Relaxed structures: NbMo3S4Se4

In NbMo3S4Se4, one Se atom in 16 (next to 3 Nb) was replaced by Cl, As or I. All runs used one cell of 48 atoms, in which the atoms and the lattice relaxed.

NbMo3S4Se4 (P-6m2), relaxed in BEEF-vdW (VASP):
{"group": "P-6m2", "cell": {"a": 3.297, "c": 26.714}, "sites": [["Mo", "1c", "1/3", "2/3", 0], ["Mo", "2g", 0, 0, 0.2429], ["Nb", "1d", "1/3", "2/3", 0.5], ["S", "2g", 0, 0, 0.0574], ["S", "2h", "1/3", "2/3", 0.1861], ["Se", "2g", 0, 0, 0.4345], ["Se", "2h", "1/3", "2/3", 0.3066]]}

NbMo3S4Se4 (P-6m2), relaxed in r2SCAN+rVV10 (our DFT code):
{"group": "P-6m2", "cell": {"a": 3.276, "c": 25.344}, "sites": [["Mo", "1c", "1/3", "2/3", 0], ["Mo", "2g", 0, 0, 0.2403], ["Nb", "1d", "1/3", "2/3", 0.5], ["S", "2g", 0, 0, 0.0601], ["S", "2h", "1/3", "2/3", 0.1808], ["Se", "2g", 0, 0, 0.4318], ["Se", "2h", "1/3", "2/3", 0.3066]]}

NbMo3S4Se4 (P-6m2), relaxed in HSE06+D3(BJ) (our DFT code):
{"group": "P-6m2", "cell": {"a": 3.207, "c": 24.26}, "sites": [["Mo", "1c", "1/3", "2/3", 0], ["Mo", "2g", 0, 0, 0.241], ["Nb", "1d", "1/3", "2/3", 0.5], ["S", "2g", 0, 0, 0.0626], ["S", "2h", "1/3", "2/3", 0.179], ["Se", "2g", 0, 0, 0.4288], ["Se", "2h", "1/3", "2/3", 0.3101]]}

Cl substituting for Se (next to 3 Nb) in NbMo3S4Se4 (P-6m2), 1 in 16, relaxed in r2SCAN+D3(BJ) (our DFT code):
{"group": "P3m1", "cell": {"a": 6.531, "c": 25.209}, "sites": [["Cl", "1a", 0, 0, 0.5626], ["Mo", "1a", 0, 0, 0.2406], ["Mo", "1a", 0, 0, 0.7599], ["Mo", "1c", "2/3", "1/3", 0.0002], ["Mo", "3d", 0.0001, 0.5, 0.2406], ["Mo", "3d", "1/6", 0.3333, 0.0002], ["Mo", "3d", 0.5, 0.0001, 0.7598], ["Nb", "1c", "2/3", "1/3", 0.4996], ["Nb", "3d", 0.1741, 0.3481, 0.4994], ["S", "1a", 0, 0, 0.0606], ["S", "1a", 0, 0, 0.9398], ["S", "1c", "2/3", "1/3", 0.1808], ["S", "1c", "2/3", "1/3", 0.8196], ["S", "3d", 0, 0.5, 0.0606], ["S", "3d", 0.1667, 0.3334, 0.1808], ["S", "3d", 0.1668, 0.3336, 0.8196], ["S", "3d", 0.5, 0, 0.9398], ["Se", "1a", 0, 0, 0.4336], ["Se", "1c", "2/3", "1/3", 0.3072], ["Se", "1c", "2/3", "1/3", 0.6932], ["Se", "3d", 0, 0.5, 0.4305], ["Se", "3d", 0.1664, 0.3329, 0.6932], ["Se", "3d", 0.1666, 0.3331, 0.3072], ["Se", "3d", 0.5006, 0.0013, 0.569]]}

Cl substituting for Se (next to 3 Nb) in NbMo3S4Se4 (P-6m2), 1 in 16, relaxed in rVV10 (our DFT code):
{"group": "P3m1", "cell": {"a": 6.629, "c": 25.425}, "sites": [["Cl", "1a", 0, 0, 0.5632], ["Mo", "1a", 0, 0, 0.2396], ["Mo", "1a", 0, 0, 0.7608], ["Mo", "1c", "2/3", "1/3", 0.0002], ["Mo", "3d", 0.0001, 0.5001, 0.2396], ["Mo", "3d", 0.1667, 0.3333, 0.0002], ["Mo", "3d", 0.5, 0, 0.7606], ["Nb", "1c", "2/3", "1/3", 0.4998], ["Nb", "3d", 0.1742, 0.3485, 0.4996], ["S", "1a", 0, 0, 0.0609], ["S", "1a", 0, 0, 0.9394], ["S", "1c", "2/3", "1/3", 0.1796], ["S", "1c", "2/3", "1/3", 0.8207], ["S", "3d", 0, 0.5, 0.0609], ["S", "3d", 0.1667, 0.3334, 0.1795], ["S", "3d", 0.1668, 0.3336, 0.8207], ["S", "3d", 0.5, 0, 0.9394], ["Se", "1a", 0, 0, 0.4333], ["Se", "1c", "2/3", "1/3", 0.307], ["Se", "1c", "2/3", "1/3", 0.6932], ["Se", "3d", 0.1664, 0.3328, 0.6932], ["Se", "3d", 0.1665, 0.3331, 0.3071], ["Se", "3d", 0.5, 0, 0.4299], ["Se", "3d", 0.5006, 0.0013, 0.57]]}

Cl substituting for Se (next to 3 Nb) in NbMo3S4Se4 (P-6m2), 1 in 16, relaxed in BEEF-vdW (VASP):
{"group": "P3m1", "cell": {"a": 6.585, "c": 26.781}, "sites": [["Cl", "1a", 0, 0, 0.5586], ["Mo", "1a", 0, 0, 0.243], ["Mo", "1a", 0, 0, 0.7581], ["Mo", "1c", "2/3", "1/3", 0.0004], ["Mo", "3d", 0.0001, 0.5, 0.243], ["Mo", "3d", "1/6", 0.3333, 0.0004], ["Mo", "3d", 0.5, 0, 0.7579], ["Nb", "1c", "2/3", "1/3", 0.4988], ["Nb", "3d", 0.1744, 0.3487, 0.4986], ["S", "1a", 0, 0, 0.0577], ["S", "1a", 0, 0, 0.9431], ["S", "1c", "2/3", "1/3", 0.1863], ["S", "1c", "2/3", "1/3", 0.8147], ["S", "3d", 0, 0.5, 0.0577], ["S", "3d", 0.1667, 0.3334, 0.1863], ["S", "3d", 0.1667, 0.3335, 0.8147], ["S", "3d", 0.5, 0, 0.9431], ["Se", "1a", 0, 0, 0.4361], ["Se", "1c", "2/3", "1/3", 0.3065], ["Se", "1c", "2/3", "1/3", 0.6944], ["Se", "3d", 0.0002, 0.5001, 0.4328], ["Se", "3d", 0.1665, 0.3331, 0.6944], ["Se", "3d", 0.1666, 0.3332, 0.3066], ["Se", "3d", 0.5005, 0.0011, 0.5651]]}

Cl substituting for Se (next to 3 Nb) in NbMo3S4Se4 (P-6m2), 1 in 16, relaxed in r2SCAN+rVV10 (our DFT code):
{"group": "P3m1", "cell": {"a": 6.54, "c": 25.368}, "sites": [["Cl", "1a", 0, 0, 0.5623], ["Mo", "1a", 0, 0, 0.2406], ["Mo", "1a", 0, 0, 0.7599], ["Mo", "1c", "2/3", "1/3", 0.0002], ["Mo", "3d", 0.0001, 0.5, 0.2407], ["Mo", "3d", "1/6", 0.3333, 0.0002], ["Mo", "3d", 0.5, 0.0001, 0.7597], ["Nb", "1c", "2/3", "1/3", 0.4996], ["Nb", "3d", 0.1741, 0.3481, 0.4994], ["S", "1a", 0, 0, 0.0603], ["S", "1a", 0, 0, 0.9401], ["S", "1c", "2/3", "1/3", 0.1811], ["S", "1c", "2/3", "1/3", 0.8193], ["S", "3d", 0, 0.5, 0.0603], ["S", "3d", 0.1667, 0.3334, 0.1811], ["S", "3d", 0.1668, 0.3336, 0.8193], ["S", "3d", 0.5, 0, 0.9401], ["Se", "1a", 0, 0, 0.434], ["Se", "1c", "2/3", "1/3", 0.3069], ["Se", "1c", "2/3", "1/3", 0.6935], ["Se", "3d", 0.1665, 0.3329, 0.6935], ["Se", "3d", 0.1666, 0.3331, 0.3069], ["Se", "3d", 0.5, 0, 0.4309], ["Se", "3d", 0.5006, 0.0013, 0.5687]]}

Cl substituting for Se (next to 3 Nb) in NbMo3S4Se4 (P-6m2), 1 in 16, relaxed in HSE06+D3(BJ) (our DFT code):
{"group": "P3m1", "cell": {"a": 6.404, "c": 24.294}, "sites": [["Cl", "1a", 0, 0, 0.5644], ["Mo", "1a", 0, 0, 0.2413], ["Mo", "1a", 0, 0, 0.7595], ["Mo", "1c", "2/3", "1/3", 0.0003], ["Mo", "3d", 0.0002, 0.5001, 0.2414], ["Mo", "3d", 0.1667, 0.3333, 0.0003], ["Mo", "3d", 0.5, 0, 0.7592], ["Nb", "1c", "2/3", "1/3", 0.4995], ["Nb", "3d", 0.1738, 0.3476, 0.4991], ["S", "1a", 0, 0, 0.0629], ["S", "1a", 0, 0, 0.9377], ["S", "1c", "2/3", "1/3", 0.1794], ["S", "1c", "2/3", "1/3", 0.8212], ["S", "3d", 0, 0.5, 0.0629], ["S", "3d", 0.1667, 0.3334, 0.1793], ["S", "3d", 0.1668, 0.3337, 0.8213], ["S", "3d", 0.5, 0, 0.9377], ["Se", "1a", 0, 0, 0.4306], ["Se", "1c", "2/3", "1/3", 0.3103], ["Se", "1c", "2/3", "1/3", 0.6902], ["Se", "3d", 0.1663, 0.3326, 0.6902], ["Se", "3d", 0.1665, 0.3331, 0.3104], ["Se", "3d", 0.5001, 0.0001, 0.4278], ["Se", "3d", 0.5005, 0.0009, 0.5714]]}

As substituting for Se (next to 3 Nb) in NbMo3S4Se4 (P-6m2), 1 in 16, relaxed in r2SCAN+D3(BJ) (our DFT code):
{"group": "P3m1", "cell": {"a": 6.524, "c": 25.263}, "sites": [["As", "1a", 0, 0, 0.5734], ["Mo", "1a", 0, 0, 0.2397], ["Mo", "1a", 0, 0, 0.7599], ["Mo", "1c", "2/3", "1/3", 0.9998], ["Mo", "3d", 0.1667, 0.3333, 0.9998], ["Mo", "3d", 0.5, 0, 0.2397], ["Mo", "3d", 0.5, 0, 0.7599], ["Nb", "1c", "2/3", "1/3", 0.5019], ["Nb", "3d", 0.162, 0.324, 0.4996], ["S", "1a", 0, 0, 0.0601], ["S", "1a", 0, 0, 0.9395], ["S", "1c", "2/3", "1/3", 0.1799], ["S", "1c", "2/3", "1/3", 0.8196], ["S", "3d", 0, 0.5, 0.0601], ["S", "3d", 0.1666, 0.3333, 0.18], ["S", "3d", 0.1667, 0.3333, 0.8196], ["S", "3d", 0.5, 0, 0.9395], ["Se", "1a", 0, 0, 0.4298], ["Se", "1c", "2/3", "1/3", 0.3062], ["Se", "1c", "2/3", "1/3", 0.6933], ["Se", "3d", 0.0009, 0.5005, 0.5691], ["Se", "3d", 0.0013, 0.5007, 0.432], ["Se", "3d", 0.1666, 0.3331, 0.6934], ["Se", "3d", 0.1668, 0.3335, 0.3062]]}

As substituting for Se (next to 3 Nb) in NbMo3S4Se4 (P-6m2), 1 in 16, relaxed in rVV10 (our DFT code):
{"group": "P3m1", "cell": {"a": 6.618, "c": 25.517}, "sites": [["As", "1a", 0, 0, 0.5746], ["Mo", "1a", 0, 0, 0.2387], ["Mo", "1a", 0, 0, 0.7611], ["Mo", "1c", "2/3", "1/3", 0.9999], ["Mo", "3d", 0.1667, 0.3333, 0.9999], ["Mo", "3d", 0.5, 0, 0.2386], ["Mo", "3d", 0.5, 0.0001, 0.7612], ["Nb", "1c", "2/3", "1/3", 0.5018], ["Nb", "3d", 0.1623, 0.3246, 0.4991], ["S", "1a", 0, 0, 0.0605], ["S", "1a", 0, 0, 0.9393], ["S", "1c", "2/3", "1/3", 0.1787], ["S", "1c", "2/3", "1/3", 0.8211], ["S", "3d", 0, 0.5, 0.0605], ["S", "3d", 0.1666, 0.3332, 0.1787], ["S", "3d", 0.1666, 0.3333, 0.8211], ["S", "3d", 0.5, 0, 0.9393], ["Se", "1a", 0, 0, 0.4287], ["Se", "1c", "2/3", "1/3", 0.3059], ["Se", "1c", "2/3", "1/3", 0.6938], ["Se", "3d", 0.0009, 0.5004, 0.5695], ["Se", "3d", 0.0012, 0.5006, 0.4309], ["Se", "3d", 0.1667, 0.3333, 0.6939], ["Se", "3d", 0.1668, 0.3335, 0.3059]]}

As substituting for Se (next to 3 Nb) in NbMo3S4Se4 (P-6m2), 1 in 16, relaxed in BEEF-vdW (VASP):
{"group": "P3m1", "cell": {"a": 6.568, "c": 26.845}, "sites": [["As", "1a", 0, 0, 0.5715], ["Mo", "1a", 0, 0, 0.2425], ["Mo", "1a", 0, 0, 0.7569], ["Mo", "1c", "2/3", "1/3", 0.9997], ["Mo", "3d", 0, 0.5, 0.2425], ["Mo", "3d", 0.1667, 0.3333, 0.9997], ["Mo", "3d", 0.5, 0, 0.757], ["Nb", "1c", "2/3", "1/3", 0.5023], ["Nb", "3d", 0.1627, 0.3255, 0.4996], ["S", "1a", 0, 0, 0.0569], ["S", "1a", 0, 0, 0.9425], ["S", "1c", "2/3", "1/3", 0.1858], ["S", "1c", "2/3", "1/3", 0.8137], ["S", "3d", 0, 0.5, 0.0569], ["S", "3d", 0, 0.5, 0.9425], ["S", "3d", 0.1666, 0.3333, 0.8137], ["S", "3d", 0.1666, 0.3333, 0.1858], ["Se", "1a", 0, 0, 0.4331], ["Se", "1c", "2/3", "1/3", 0.306], ["Se", "1c", "2/3", "1/3", 0.6935], ["Se", "3d", 0.0006, 0.5003, 0.5665], ["Se", "3d", 0.0011, 0.5006, 0.4351], ["Se", "3d", 0.1667, 0.3334, 0.6935], ["Se", "3d", 0.1667, 0.3334, 0.306]]}

As substituting for Se (next to 3 Nb) in NbMo3S4Se4 (P-6m2), 1 in 16, relaxed in r2SCAN+rVV10 (our DFT code):
{"group": "P3m1", "cell": {"a": 6.534, "c": 25.417}, "sites": [["As", "1a", 0, 0, 0.5731], ["Mo", "1a", 0, 0, 0.2399], ["Mo", "1a", 0, 0, 0.7597], ["Mo", "1c", "2/3", "1/3", 0.9998], ["Mo", "3d", 0.1667, 0.3333, 0.9998], ["Mo", "3d", 0.5, 0, 0.2398], ["Mo", "3d", 0.5, 0, 0.7598], ["Nb", "1c", "2/3", "1/3", 0.5019], ["Nb", "3d", 0.162, 0.324, 0.4996], ["S", "1a", 0, 0, 0.0598], ["S", "1a", 0, 0, 0.9398], ["S", "1c", "2/3", "1/3", 0.1804], ["S", "1c", "2/3", "1/3", 0.8192], ["S", "3d", 0, 0.5, 0.0598], ["S", "3d", 0.1666, 0.3333, 0.1804], ["S", "3d", 0.1667, 0.3333, 0.8192], ["S", "3d", 0.5, 0, 0.9398], ["Se", "1a", 0, 0, 0.4301], ["Se", "1c", "2/3", "1/3", 0.306], ["Se", "1c", "2/3", "1/3", 0.6935], ["Se", "3d", 0.0008, 0.5004, 0.5687], ["Se", "3d", 0.0013, 0.5006, 0.4323], ["Se", "3d", 0.1666, 0.3332, 0.6936], ["Se", "3d", 0.1667, 0.3335, 0.3061]]}

As substituting for Se (next to 3 Nb) in NbMo3S4Se4 (P-6m2), 1 in 16, relaxed in HSE06+D3(BJ) (our DFT code):
{"group": "P3m1", "cell": {"a": 6.38, "c": 24.418}, "sites": [["As", "1a", 0, 0, 0.5777], ["Mo", "1a", 0, 0, 0.2405], ["Mo", "1a", 0, 0, 0.7595], ["Mo", "1c", "2/3", "1/3", 0], ["Mo", "3d", 0.1667, 0.3333, 0], ["Mo", "3d", 0.5, 0, 0.2404], ["Mo", "3d", 0.5001, 0.0003, 0.7596], ["Nb", "1c", "2/3", "1/3", 0.5013], ["Nb", "3d", 0.1618, 0.3235, 0.4983], ["S", "1a", 0, 0, 0.0624], ["S", "1a", 0, 0, 0.9376], ["S", "1c", "2/3", "1/3", 0.1785], ["S", "1c", "2/3", "1/3", 0.8215], ["S", "3d", 0, 0.5, 0.9376], ["S", "3d", 0, 0.5, 0.0624], ["S", "3d", 0.1666, 0.3332, 0.8214], ["S", "3d", 0.1666, 0.3332, 0.1786], ["Se", "1a", 0, 0, 0.4263], ["Se", "1c", "2/3", "1/3", 0.3093], ["Se", "1c", "2/3", "1/3", 0.6905], ["Se", "3d", 0.0005, 0.5003, 0.5714], ["Se", "3d", 0.0017, 0.5008, 0.4285], ["Se", "3d", 0.1668, 0.3335, 0.6907], ["Se", "3d", 0.1668, 0.3336, 0.3093]]}

I substituting for Se (next to 3 Nb) in NbMo3S4Se4 (P-6m2), 1 in 16, relaxed in r2SCAN+D3(BJ) (our DFT code):
{"group": "P3m1", "cell": {"a": 6.557, "c": 25.368}, "sites": [["I", "1a", 0, 0, 0.5739], ["Mo", "1a", 0, 0, 0.2397], ["Mo", "1a", 0, 0, 0.762], ["Mo", "1c", "2/3", "1/3", 0.0011], ["Mo", "3d", 0.0001, 0.5, 0.2397], ["Mo", "3d", 0.1667, 0.3333, 0.0012], ["Mo", "3d", 0.5002, 0.0004, 0.7622], ["Nb", "1c", "2/3", "1/3", 0.4954], ["Nb", "3d", 0.175, 0.35, 0.4958], ["S", "1a", 0, 0, 0.061], ["S", "1a", 0, 0, 0.9413], ["S", "1c", "2/3", "1/3", 0.1804], ["S", "1c", "2/3", "1/3", 0.8216], ["S", "3d", 0, 0.5, 0.9412], ["S", "3d", 0.1665, 0.333, 0.8215], ["S", "3d", 0.1667, 0.3334, 0.1804], ["S", "3d", 0.5, 0, 0.061], ["Se", "1a", 0, 0, 0.4317], ["Se", "1c", "2/3", "1/3", 0.3057], ["Se", "1c", "2/3", "1/3", 0.6959], ["Se", "3d", 0.1665, 0.333, 0.3058], ["Se", "3d", 0.1674, 0.3348, 0.6962], ["Se", "3d", 0.5005, 0.0009, 0.4273], ["Se", "3d", 0.5009, 0.0019, 0.5645]]}

I substituting for Se (next to 3 Nb) in NbMo3S4Se4 (P-6m2), 1 in 16, relaxed in rVV10 (our DFT code):
{"group": "P3m1", "cell": {"a": 6.655, "c": 25.578}, "sites": [["I", "1a", 0, 0, 0.5749], ["Mo", "1a", 0, 0, 0.2386], ["Mo", "1a", 0, 0, 0.7628], ["Mo", "1c", "2/3", "1/3", 0.0011], ["Mo", "3d", 0.0001, 0.5001, 0.2387], ["Mo", "3d", 0.1667, 0.3333, 0.0011], ["Mo", "3d", 0.5002, 0.0005, 0.7631], ["Nb", "1c", "2/3", "1/3", 0.4957], ["Nb", "3d", 0.1749, 0.3497, 0.496], ["S", "1a", 0, 0, 0.0613], ["S", "1a", 0, 0, 0.9408], ["S", "1c", "2/3", "1/3", 0.1792], ["S", "1c", "2/3", "1/3", 0.8228], ["S", "3d", 0, 0.5, 0.9408], ["S", "3d", 0.1665, 0.333, 0.8226], ["S", "3d", 0.1667, 0.3334, 0.1791], ["S", "3d", 0.5, 0, 0.0613], ["Se", "1a", 0, 0, 0.4312], ["Se", "1c", "2/3", "1/3", 0.3055], ["Se", "1c", "2/3", "1/3", 0.6959], ["Se", "3d", 0.1665, 0.333, 0.3056], ["Se", "3d", 0.1675, 0.3349, 0.6963], ["Se", "3d", 0.5005, 0.0009, 0.4267], ["Se", "3d", 0.5009, 0.0017, 0.5655]]}

I substituting for Se (next to 3 Nb) in NbMo3S4Se4 (P-6m2), 1 in 16, relaxed in BEEF-vdW (VASP):
{"group": "P3m1", "cell": {"a": 6.609, "c": 26.958}, "sites": [["I", "1a", 0, 0, 0.5696], ["Mo", "1a", 0, 0, 0.2425], ["Mo", "1a", 0, 0, 0.7603], ["Mo", "1c", "2/3", "1/3", 0.0015], ["Mo", "3d", 0.0001, 0.5, 0.2425], ["Mo", "3d", 0.1667, 0.3333, 0.0015], ["Mo", "3d", 0.5001, 0.0003, 0.7604], ["Nb", "1c", "2/3", "1/3", 0.4939], ["Nb", "3d", 0.1743, 0.3485, 0.4945], ["S", "1a", 0, 0, 0.0583], ["S", "1a", 0, 0, 0.9447], ["S", "1c", "2/3", "1/3", 0.1863], ["S", "1c", "2/3", "1/3", 0.8167], ["S", "3d", 0, 0.5, 0.9447], ["S", "3d", 0.1666, 0.3332, 0.8167], ["S", "3d", 0.1667, 0.3334, 0.1863], ["S", "3d", 0.5, 0, 0.0583], ["Se", "1a", 0, 0, 0.4332], ["Se", "1c", "2/3", "1/3", 0.3055], ["Se", "1c", "2/3", "1/3", 0.6973], ["Se", "3d", 0.1666, 0.3332, 0.3055], ["Se", "3d", 0.167, 0.334, 0.6975], ["Se", "3d", 0.5001, 0.0002, 0.4291], ["Se", "3d", 0.5009, 0.0019, 0.5597]]}

I substituting for Se (next to 3 Nb) in NbMo3S4Se4 (P-6m2), 1 in 16, relaxed in r2SCAN+rVV10 (our DFT code):
{"group": "P3m1", "cell": {"a": 6.566, "c": 25.525}, "sites": [["I", "1a", 0, 0, 0.5737], ["Mo", "1a", 0, 0, 0.2397], ["Mo", "1a", 0, 0, 0.7619], ["Mo", "1c", "2/3", "1/3", 0.0011], ["Mo", "3d", 0.0001, 0.5, 0.2398], ["Mo", "3d", 0.1667, 0.3333, 0.0011], ["Mo", "3d", 0.5002, 0.0004, 0.7622], ["Nb", "1c", "2/3", "1/3", 0.4954], ["Nb", "3d", 0.1749, 0.3499, 0.4958], ["S", "1a", 0, 0, 0.0607], ["S", "1a", 0, 0, 0.9415], ["S", "1c", "2/3", "1/3", 0.1808], ["S", "1c", "2/3", "1/3", 0.8212], ["S", "3d", 0, 0.5, 0.9415], ["S", "3d", 0.1665, 0.333, 0.8211], ["S", "3d", 0.1667, 0.3334, 0.1807], ["S", "3d", 0.5, 0, 0.0607], ["Se", "1a", 0, 0, 0.4321], ["Se", "1c", "2/3", "1/3", 0.3054], ["Se", "1c", "2/3", "1/3", 0.6962], ["Se", "3d", 0.1665, 0.3331, 0.3055], ["Se", "3d", 0.1673, 0.3347, 0.6965], ["Se", "3d", 0.5004, 0.0008, 0.4276], ["Se", "3d", 0.5009, 0.0019, 0.5641]]}

I substituting for Se (next to 3 Nb) in NbMo3S4Se4 (P-6m2), 1 in 16, relaxed in HSE06+D3(BJ) (our DFT code):
{"group": "P3m1", "cell": {"a": 6.427, "c": 24.416}, "sites": [["I", "1a", 0, 0, 0.5758], ["Mo", "1a", 0, 0, 0.2407], ["Mo", "1a", 0, 0, 0.7608], ["Mo", "1c", "2/3", "1/3", 0.0011], ["Mo", "3d", 0.0002, 0.5001, 0.2407], ["Mo", "3d", 0.1667, 0.3333, 0.0011], ["Mo", "3d", 0.5003, 0.0006, 0.7612], ["Nb", "1c", "2/3", "1/3", 0.496], ["Nb", "3d", 0.1746, 0.3491, 0.4959], ["S", "1a", 0, 0, 0.0632], ["S", "1a", 0, 0, 0.9389], ["S", "1c", "2/3", "1/3", 0.1791], ["S", "1c", "2/3", "1/3", 0.8228], ["S", "3d", 0, 0.5, 0.9389], ["S", "3d", 0.1664, 0.3328, 0.8226], ["S", "3d", 0.1667, 0.3334, 0.1791], ["S", "3d", 0.5, 0, 0.0632], ["Se", "1a", 0, 0, 0.4287], ["Se", "1c", "2/3", "1/3", 0.3091], ["Se", "1c", "2/3", "1/3", 0.6923], ["Se", "3d", 0.1665, 0.333, 0.3092], ["Se", "3d", 0.1678, 0.3355, 0.6927], ["Se", "3d", 0.5006, 0.0012, 0.5675], ["Se", "3d", 0.5007, 0.0014, 0.4251]]}
